Relaxed structures: Ni3Sn

The amount of Ti in Ni3Sn was varied, by putting it in place of one Sn atom in cells of 32 and 16 atoms. In each cell the atoms and the lattice relaxed.

Ni3Sn (Pm-3m), relaxed in r2SCAN+rVV10:
{"group": "Pm-3m", "cell": {"a": 3.674}, "sites": [["Ni", "3c", 0, 0.5, 0.5], ["Sn", "1a", 0, 0, 0]]}

Ni3Sn (Pm-3m), relaxed in HISS:
{"group": "Pm-3m", "cell": {"a": 3.664}, "sites": [["Ni", "3c", 0, 0.5, 0.5], ["Sn", "1a", 0, 0, 0]]}

Ti substituting for Sn in Ni3Sn (Pm-3m), 12.5% Ti, relaxed in r2SCAN:
{"group": "Pm-3m", "cell": {"a": 7.348}, "sites": [["Ni", "12i", 0, 0.2453, 0.2453], ["Ni", "12j", 0.2497, 0.2497, 0.5], ["Sn", "1b", 0.5, 0.5, 0.5], ["Sn", "3c", 0, 0.5, 0.5], ["Sn", "3d", 0, 0, 0.5], ["Ti", "1a", 0, 0, 0]]}

Ti substituting for Sn in Ni3Sn (Pm-3m), 12.5% Ti, relaxed in PBEsol:
{"group": "Pm-3m", "cell": {"a": 7.326}, "sites": [["Ni", "12i", 0, 0.2452, 0.2452], ["Ni", "12j", 0.2497, 0.2497, 0.5], ["Sn", "1b", 0.5, 0.5, 0.5], ["Sn", "3c", 0, 0.5, 0.5], ["Sn", "3d", 0, 0, 0.5], ["Ti", "1a", 0, 0, 0]]}

Ti substituting for Sn in Ni3Sn (Pm-3m), 12.5% Ti, relaxed in r2SCAN+rVV10:
{"group": "Pm-3m", "cell": {"a": 7.321}, "sites": [["Ni", "12i", 0, 0.2455, 0.2455], ["Ni", "12j", 0.2497, 0.2497, 0.5], ["Sn", "1b", 0.5, 0.5, 0.5], ["Sn", "3c", 0, 0.5, 0.5], ["Sn", "3d", 0, 0, 0.5], ["Ti", "1a", 0, 0, 0]]}

Ti substituting for Sn in Ni3Sn (Pm-3m), 12.5% Ti, relaxed in HISS:
{"group": "Pm-3m", "cell": {"a": 7.298}, "sites": [["Ni", "12i", 0, 0.2458, 0.2458], ["Ni", "12j", 0.2495, 0.2495, 0.5], ["Sn", "1b", 0.5, 0.5, 0.5], ["Sn", "3c", 0, 0.5, 0.5], ["Sn", "3d", 0, 0, 0.5], ["Ti", "1a", 0, 0, 0]]}

Ti substituting for Sn in Ni3Sn (Pm-3m), 12.5% Ti, relaxed in HSE06:
{"group": "Pm-3m", "cell": {"a": 7.339}, "sites": [["Ni", "12i", 0, 0.2455, 0.2455], ["Ni", "12j", 0.2495, 0.2495, 0.5], ["Sn", "1b", 0.5, 0.5, 0.5], ["Sn", "3c", 0, 0.5, 0.5], ["Sn", "3d", 0, 0, 0.5], ["Ti", "1a", 0, 0, 0]]}

Ti substituting for Sn in Ni3Sn (Pm-3m), 25% Ti, relaxed in r2SCAN:
{"group": "Im-3m", "cell": {"a": 7.319}, "sites": [["Ni", "24h", 0, 0.2458, 0.2458], ["Sn", "6b", 0, 0, 0.5], ["Ti", "2a", 0, 0, 0]]}

Ti substituting for Sn in Ni3Sn (Pm-3m), 25% Ti, relaxed in PBEsol:
{"group": "Im-3m", "cell": {"a": 7.297}, "sites": [["Ni", "24h", 0, 0.2457, 0.2457], ["Sn", "6b", 0, 0, 0.5], ["Ti", "2a", 0, 0, 0]]}

Ti substituting for Sn in Ni3Sn (Pm-3m), 25% Ti, relaxed in r2SCAN+rVV10:
{"group": "Im-3m", "cell": {"a": 7.293}, "sites": [["Ni", "24h", 0, 0.2459, 0.2459], ["Sn", "6b", 0, 0, 0.5], ["Ti", "2a", 0, 0, 0]]}

Ti substituting for Sn in Ni3Sn (Pm-3m), 25% Ti, relaxed in HISS:
{"group": "Im-3m", "cell": {"a": 7.269}, "sites": [["Ni", "24h", 0, 0.2461, 0.2461], ["Sn", "6b", 0, 0, 0.5], ["Ti", "2a", 0, 0, 0]]}

Ti substituting for Sn in Ni3Sn (Pm-3m), 25% Ti, relaxed in HSE06:
{"group": "Im-3m", "cell": {"a": 7.31}, "sites": [["Ni", "24h", 0, 0.2459, 0.2459], ["Sn", "6b", 0, 0, 0.5], ["Ti", "2a", 0, 0, 0]]}
